Relaxed structures: YNbIr2Sb2

In YNbIr2Sb2, every Nb atom was replaced by V or Ta. Each began in the structure of YNbIr2Sb2, and the atoms and the lattice relaxed within its symmetry.

YNbIr2Sb2 (Pmn21), relaxed in HSE06 (VASP):
{"group": "Pmn2_1", "cell": {"a": 4.476, "b": 8.969, "c": 6.326}, "sites": [["Ir", "2a", 0, 0.3899, 0.7264], ["Ir", "2a", 0, 0.8504, 0.7676], ["Nb", "2a", 0, 0.6202, 0.9867], ["Sb", "2a", 0, 0.1279, 0.5049], ["Sb", "2a", 0, 0.6259, 0.4793], ["Y", "2a", 0, 0.1246, 0.0004]]}

YNbIr2Sb2 (Pmn21), relaxed in PBEsol (GPAW):
{"group": "Pmn2_1", "cell": {"a": 4.462, "b": 8.936, "c": 6.307}, "sites": [["Ir", "2a", 0, 0.3895, 0.7267], ["Ir", "2a", 0, 0.8519, 0.7668], ["Nb", "2a", 0, 0.6202, 0.9877], ["Sb", "2a", 0, 0.1269, 0.5053], ["Sb", "2a", 0, 0.6263, 0.4789], ["Y", "2a", 0, 0.125, 0.0001]]}

YVIr2Sb2 (Pmn21), relaxed in PBEsol (GPAW):
{"group": "Pmn2_1", "cell": {"a": 4.427, "b": 8.813, "c": 6.241}, "sites": [["Ir", "2a", 0, 0.3929, 0.7256], ["Ir", "2a", 0, 0.8428, 0.7741], ["Sb", "2a", 0, 0.1307, 0.5095], ["Sb", "2a", 0, 0.6235, 0.4698], ["V", "2a", 0, 0.6171, 0.9835], ["Y", "2a", 0, 0.1249, 0.003]]}

YVIr2Sb2 (Pmn21), relaxed in r2SCAN (VASP):
{"group": "Pmn2_1", "cell": {"a": 4.457, "b": 8.907, "c": 6.288}, "sites": [["Ir", "2a", 0, 0.3936, 0.7247], ["Ir", "2a", 0, 0.84, 0.7761], ["Sb", "2a", 0, 0.1327, 0.509], ["Sb", "2a", 0, 0.6235, 0.4704], ["V", "2a", 0, 0.6162, 0.9816], ["Y", "2a", 0, 0.124, 0.0036]]}

YTaIr2Sb2 (Pmn21), relaxed in PBEsol (GPAW):
{"group": "Pmn2_1", "cell": {"a": 4.46, "b": 8.955, "c": 6.308}, "sites": [["Ir", "2a", 0, 0.3904, 0.7261], ["Ir", "2a", 0, 0.8515, 0.7669], ["Sb", "2a", 0, 0.127, 0.5047], ["Sb", "2a", 0, 0.6273, 0.4796], ["Ta", "2a", 0, 0.6194, 0.9885], ["Y", "2a", 0, 0.1245, 0.9997]]}
